Relaxed structures: Sc3ZnAl3Si2

The amount of Au in Sc3ZnAl3Si2 was varied, by putting it in place of one Zn atom in cells of 54 and 36 atoms. In each cell the atoms and the lattice relaxed.

Sc3ZnAl3Si2 (P-62m), relaxed in r2SCAN+SOC:
{"group": "P-62m", "cell": {"a": 6.727, "c": 3.932}, "sites": [["Al", "3g", 0, 0.7503, 0.5], ["Sc", "3f", 0, 0.4034, 0], ["Si", "2d", "1/3", "2/3", 0.5], ["Zn", "1a", 0, 0, 0]]}

Sc3ZnAl3Si2 (P-62m), relaxed in HSE06:
{"group": "P-62m", "cell": {"a": 6.737, "c": 3.939}, "sites": [["Al", "3g", 0, 0.7493, 0.5], ["Sc", "3f", 0, 0.4044, 0], ["Si", "2d", "1/3", "2/3", 0.5], ["Zn", "1a", 0, 0, 0]]}

Au substituting for Zn in Sc3ZnAl3Si2 (P-62m), 16.7% Au, relaxed in r2SCAN:
{"group": "R3m", "cell": {"a": 11.642, "c": 23.735}, "sites": [["Al", "9b", 0.0826, 0.1651, 0.7492], ["Al", "9b", 0.0826, 0.1652, 0.9172], ["Al", "9b", 0.0832, 0.1664, 0.4171], ["Al", "9b", 0.0833, 0.1666, 0.5828], ["Al", "9b", 0.0835, 0.1669, 0.2513], ["Al", "9b", 0.0836, 0.1673, 0.0823], ["Au", "3a", 0, 0, 0.1667], ["Sc", "9b", 0.1956, 0.3912, 0.8333], ["Sc", "9b", 0.1982, 0.3964, 0.6661], ["Sc", "9b", 0.1982, 0.3964, 0.1667], ["Sc", "9b", 0.1986, 0.3973, 0.0006], ["Sc", "9b", 0.1989, 0.3977, 0.3333], ["Sc", "9b", 0.1992, 0.3983, 0.5], ["Si", "18c", 0.0001, 0.334, 0.4166], ["Si", "18c", 0.0007, 0.3336, 0.9167], ["Zn", "3a", 0, 0, 0.0003], ["Zn", "3a", 0, 0, 0.3339], ["Zn", "3a", 0, 0, 0.5001], ["Zn", "3a", 0, 0, 0.6658], ["Zn", "3a", 0, 0, 0.8332]]}

Au substituting for Zn in Sc3ZnAl3Si2 (P-62m), 16.7% Au, relaxed in PBEsol:
{"group": "R3m", "cell": {"a": 11.599, "c": 23.508}, "sites": [["Al", "9b", 0.0828, 0.1656, 0.7492], ["Al", "9b", 0.0829, 0.1658, 0.9173], ["Al", "9b", 0.0835, 0.167, 0.4171], ["Al", "9b", 0.0836, 0.1673, 0.5828], ["Al", "9b", 0.0839, 0.1678, 0.2513], ["Al", "9b", 0.0841, 0.1682, 0.0823], ["Au", "3a", 0, 0, 0.1668], ["Sc", "9b", 0.1956, 0.3912, 0.8333], ["Sc", "9b", 0.1982, 0.3964, 0.6661], ["Sc", "9b", 0.1982, 0.3964, 0.1667], ["Sc", "9b", 0.1986, 0.3972, 0.0007], ["Sc", "9b", 0.1989, 0.3978, 0.3332], ["Sc", "9b", 0.1993, 0.3985, 0.5], ["Si", "18c", 0.0003, 0.3341, 0.4166], ["Si", "18c", 0.0007, 0.3334, 0.9168], ["Zn", "3a", 0, 0, 0.0003], ["Zn", "3a", 0, 0, 0.3339], ["Zn", "3a", 0, 0, 0.5001], ["Zn", "3a", 0, 0, 0.6657], ["Zn", "3a", 0, 0, 0.8332]]}

Au substituting for Zn in Sc3ZnAl3Si2 (P-62m), 16.7% Au, relaxed in r2SCAN+SOC:
{"group": "R3m", "cell": {"a": 11.642, "c": 23.728}, "sites": [["Al", "9b", 0.0826, 0.1651, 0.7492], ["Al", "9b", 0.0826, 0.1652, 0.9172], ["Al", "9b", 0.0832, 0.1664, 0.4171], ["Al", "9b", 0.0833, 0.1666, 0.5828], ["Al", "9b", 0.0834, 0.1668, 0.2512], ["Al", "9b", 0.0836, 0.1671, 0.0824], ["Au", "3a", 0, 0, 0.1667], ["Sc", "9b", 0.1957, 0.3914, 0.8333], ["Sc", "9b", 0.1982, 0.3964, 0.6661], ["Sc", "9b", 0.1983, 0.3966, 0.1667], ["Sc", "9b", 0.1986, 0.3972, 0.0006], ["Sc", "9b", 0.1988, 0.3977, 0.3333], ["Sc", "9b", 0.1992, 0.3984, 0.5], ["Si", "18c", 0.0001, 0.334, 0.4167], ["Si", "18c", 0.0008, 0.3336, 0.9167], ["Zn", "3a", 0, 0, 0.0003], ["Zn", "3a", 0, 0, 0.3338], ["Zn", "3a", 0, 0, 0.5001], ["Zn", "3a", 0, 0, 0.6658], ["Zn", "3a", 0, 0, 0.8332]]}

Au substituting for Zn in Sc3ZnAl3Si2 (P-62m), 16.7% Au, relaxed in HSE06:
{"group": "R3m", "cell": {"a": 11.655, "c": 23.775}, "sites": [["Al", "9b", 0.0829, 0.1658, 0.7493], ["Al", "9b", 0.083, 0.1661, 0.9172], ["Al", "9b", 0.0835, 0.167, 0.251], ["Al", "9b", 0.0836, 0.1673, 0.4171], ["Al", "9b", 0.0837, 0.1675, 0.0825], ["Al", "9b", 0.0838, 0.1675, 0.5828], ["Au", "3a", 0, 0, 0.1667], ["Sc", "9b", 0.1956, 0.3911, 0.8334], ["Sc", "9b", 0.1978, 0.3956, 0.1667], ["Sc", "9b", 0.1979, 0.3959, 0.6661], ["Sc", "9b", 0.1984, 0.3967, 0.0005], ["Sc", "9b", 0.1984, 0.3969, 0.3334], ["Sc", "9b", 0.1988, 0.3976, 0.5], ["Si", "18c", 0.0007, 0.3333, 0.7501], ["Si", "18c", 0.0008, 0.3338, 0.9166], ["Zn", "3a", 0, 0, 0.0004], ["Zn", "3a", 0, 0, 0.3337], ["Zn", "3a", 0, 0, 0.5], ["Zn", "3a", 0, 0, 0.6658], ["Zn", "3a", 0, 0, 0.8332]]}

Au substituting for Zn in Sc3ZnAl3Si2 (P-62m), 25% Au, relaxed in r2SCAN:
{"group": "Fmm2", "cell": {"a": 7.941, "b": 23.272, "c": 13.423}, "sites": [["Al", "8b", 0.25, 0.25, 0.3745], ["Al", "8d", 0.2491, 0, 0.1243], ["Al", "16e", 0.246, 0.0626, 0.9375], ["Al", "16e", 0.2487, 0.188, 0.1882], ["Au", "4a", 0, 0, 0.499], ["Sc", "4a", 0, 0, 0.293], ["Sc", "4a", 0, 0, 0.7969], ["Sc", "8c", 0, 0.1017, 0.1018], ["Sc", "8c", 0, 0.1035, 0.6032], ["Sc", "8c", 0, 0.1485, 0.3515], ["Sc", "8c", 0, 0.1493, 0.8508], ["Sc", "8c", 0, 0.2499, 0.0476], ["Si", "16e", 0.2496, 0.1666, 0.0002], ["Si", "16e", 0.2496, 0.0833, 0.7499], ["Zn", "4a", 0, 0, 0.0011], ["Zn", "8c", 0, 0.2499, 0.75]]}

Au substituting for Zn in Sc3ZnAl3Si2 (P-62m), 25% Au, relaxed in PBEsol:
{"group": "Fmm2", "cell": {"a": 7.868, "b": 23.186, "c": 13.37}, "sites": [["Al", "8b", 0.25, 0.25, 0.1249], ["Al", "8d", 0.2492, 0, 0.8751], ["Al", "16e", 0.2459, 0.0629, 0.0629], ["Al", "16e", 0.2486, 0.1878, 0.812], ["Au", "4a", 0, 0, 0.5011], ["Sc", "4a", 0, 0, 0.2032], ["Sc", "4a", 0, 0, 0.707], ["Sc", "8c", 0, 0.1017, 0.8983], ["Sc", "8c", 0, 0.1034, 0.3969], ["Sc", "8c", 0, 0.1485, 0.6485], ["Sc", "8c", 0, 0.1493, 0.1492], ["Sc", "8c", 0, 0.25, 0.9523], ["Si", "16e", 0.2495, 0.1666, 0.9998], ["Si", "16e", 0.2496, 0.0833, 0.2502], ["Zn", "4a", 0, 0, 0.9989], ["Zn", "8c", 0, 0.2498, 0.2498]]}

Au substituting for Zn in Sc3ZnAl3Si2 (P-62m), 25% Au, relaxed in r2SCAN+SOC:
{"group": "Fmm2", "cell": {"a": 7.938, "b": 23.271, "c": 13.421}, "sites": [["Al", "8b", 0.25, 0.25, 0.3746], ["Al", "8d", 0.2493, 0, 0.1242], ["Al", "16e", 0.2464, 0.0625, 0.9375], ["Al", "16e", 0.2487, 0.188, 0.1882], ["Au", "4a", 0, 0, 0.4991], ["Sc", "4a", 0, 0, 0.2931], ["Sc", "4a", 0, 0, 0.797], ["Sc", "8c", 0, 0.1017, 0.1017], ["Sc", "8c", 0, 0.1034, 0.6032], ["Sc", "8c", 0, 0.1486, 0.3513], ["Sc", "8c", 0, 0.1492, 0.8509], ["Sc", "8c", 0, 0.2499, 0.0476], ["Si", "16e", 0.2496, 0.0832, 0.7498], ["Si", "16e", 0.2497, 0.1666, 0.0002], ["Zn", "4a", 0, 0, 0.0011], ["Zn", "8c", 0, 0.2498, 0.75]]}

Au substituting for Zn in Sc3ZnAl3Si2 (P-62m), 25% Au, relaxed in HSE06:
{"group": "Fmm2", "cell": {"a": 7.947, "b": 23.306, "c": 13.439}, "sites": [["Al", "8b", 0.25, 0.25, 0.3751], ["Al", "8d", 0.2498, 0, 0.6246], ["Al", "16e", 0.2465, 0.0626, 0.9373], ["Al", "16e", 0.2487, 0.1877, 0.1879], ["Au", "4a", 0, 0, 0.4988], ["Sc", "4a", 0, 0, 0.2926], ["Sc", "4a", 0, 0, 0.797], ["Sc", "8c", 0, 0.1017, 0.1018], ["Sc", "8c", 0, 0.1035, 0.6033], ["Sc", "8c", 0, 0.1481, 0.3516], ["Sc", "8c", 0, 0.149, 0.8511], ["Sc", "8c", 0, 0.2498, 0.0471], ["Si", "16e", 0.2495, 0.0832, 0.7499], ["Si", "16e", 0.2496, 0.1665, 0.0001], ["Zn", "4a", 0, 0, 0.0014], ["Zn", "8c", 0, 0.2499, 0.7501]]}
